Computed properties of Au4Ge (I-42m)

Au4Ge was modelled from Au4Si (I-42m) by replacing Si by Ge.

Method
r2SCAN: meta-GGA DFT (VASP), gave the structure
PBEsol: plane-wave DFT (VASP), relaxed for itself
PET-OMat-S: machine-learned potential, relaxed for itself

Computing times, on virtual CPUs of a shared Intel Xeon server
Method | k-points | One run
r2SCAN (VASP) | 10×10×10 | not given
r2SCAN (GPAW) | 10×10×10 | 2 min on 8 CPUs
PBEsol (VASP) | 10×10×10 | not given
v2-sregTM (VASP) | 10×10×10 | not given
HSE06 (VASP) | 8×8×8 | not given
PET-OMat-S | n/a | under 1 s on 1 CPU
One run is the wall time to compute the 5-atom cell from scratch, at fixed geometry with those k-points, plus any analysis of its bands, orbitals and charges, which differs between methods. HSE06 (VASP) takes its exact exchange from every second k-point along each axis.

A machine-learned potential finds that this structure, once disturbed, distorts and gains at least 40 meV per atom. The density of states is a broadened average over interpolated bands, and can be 20% or more from the value at the Fermi level itself.

Structure
The crystal is tetragonal, I-42m (No. 121), with a = 5.871 Å, c = 5.510 Å. Its sites are Ge 2a (0, 0, 0); Au 8i (0.297, 0.297, 0.151).

Properties
Property | Method and value
Formation energy (eV/atom) | r2SCAN gives 0.079, PBEsol gives 0.079, PET-OMat-S gives 0.069
Volume per atom (Å³) | r2SCAN gives 18.99, PBEsol gives 18.40, PET-OMat-S gives 19.56
Density of states at E_F (states/eV per atom) | r2SCAN gives 0.11, PBEsol gives 0.13

It has no band gap in r2SCAN, and the states at the Fermi level are mainly Au d, Au p and Au s. It has none in HSE06 either.

Stability
At 0 K, PET-OMat-S finds it unstable, with imaginary vibration at the zone centre (down to 27i cm⁻¹). In r2SCAN it is unstable against its elements.